Relaxed structures: Si

Biaxial strain was applied to pure Si in the (001) plane. Positive strain is tensile. The atoms and the rest of the lattice relaxed, so that the only stress is the imposed one.

Si (Ia-3), relaxed in GAM (VASP):
{"group": "Ia-3", "cell": {"a": 6.596}, "sites": [["Si", "16c", 0.1497, 0.1497, 0.1497]]}

Si (Ia-3), -1% biaxial strain in the (001) plane, relaxed in r2SCAN (VASP):
{"group": "Ibca", "cell": {"a": 6.578, "b": 6.578, "c": 6.671}, "sites": [["Si", "16f", 0.1495, 0.1489, 0.1489]]}

Si (Ia-3), -1% biaxial strain in the (001) plane, relaxed in PBEsol (VASP):
{"group": "Ibca", "cell": {"a": 6.535, "b": 6.535, "c": 6.637}, "sites": [["Si", "16f", 0.1475, 0.1467, 0.1465]]}

Si (Ia-3), -1% biaxial strain in the (001) plane, relaxed in GAM (VASP):
{"group": "Ibca", "cell": {"a": 6.53, "b": 6.53, "c": 6.619}, "sites": [["Si", "16f", 0.1498, 0.1491, 0.3509]]}

Si (Ia-3), -2% biaxial strain in the (001) plane, relaxed in r2SCAN (VASP):
{"group": "Ibca", "cell": {"a": 6.511, "b": 6.511, "c": 6.703}, "sites": [["Si", "16f", 0.1494, 0.1482, 0.1479]]}

Si (Ia-3), -2% biaxial strain in the (001) plane, relaxed in PBEsol (VASP):
{"group": "Ibca", "cell": {"a": 6.469, "b": 6.469, "c": 6.684}, "sites": [["Si", "16f", 0.1481, 0.1462, 0.146]]}

Si (Ia-3), -2% biaxial strain in the (001) plane, relaxed in GAM (VASP):
{"group": "Ibca", "cell": {"a": 6.464, "b": 6.464, "c": 6.645}, "sites": [["Si", "16f", 0.1498, 0.1485, 0.1485]]}

Si (Ia-3), -3% biaxial strain in the (001) plane, relaxed in r2SCAN (VASP):
{"group": "Ibca", "cell": {"a": 6.445, "b": 6.445, "c": 6.734}, "sites": [["Si", "16f", 0.1495, 0.1475, 0.1472]]}

Si (Ia-3), -3% biaxial strain in the (001) plane, relaxed in PBEsol (VASP):
{"group": "Ibca", "cell": {"a": 6.403, "b": 6.403, "c": 6.72}, "sites": [["Si", "16f", 0.1483, 0.1455, 0.1454]]}

Si (Ia-3), -3% biaxial strain in the (001) plane, relaxed in GAM (VASP):
{"group": "Ibca", "cell": {"a": 6.398, "b": 6.398, "c": 6.674}, "sites": [["Si", "16f", 0.1499, 0.1478, 0.3524]]}

Si (Ia-3), -3% biaxial strain in the (001) plane, other dimensions held, relaxed in r2SCAN (VASP):
{"group": "Ibca", "cell": {"a": 6.445, "b": 6.445, "c": 6.644}, "sites": [["Si", "16f", 0.1488, 0.1473, 0.1471]]}

Si (Ia-3), -3% biaxial strain in the (001) plane, other dimensions held, relaxed in PBEsol (VASP):
{"group": "Ibca", "cell": {"a": 6.403, "b": 6.403, "c": 6.601}, "sites": [["Si", "16f", 0.1469, 0.145, 0.145]]}

Si (Ia-3), -3% biaxial strain in the (001) plane, other dimensions held, relaxed in GAM (VASP):
{"group": "Ibca", "cell": {"a": 6.398, "b": 6.398, "c": 6.596}, "sites": [["Si", "16f", 0.1492, 0.1477, 0.1475]]}
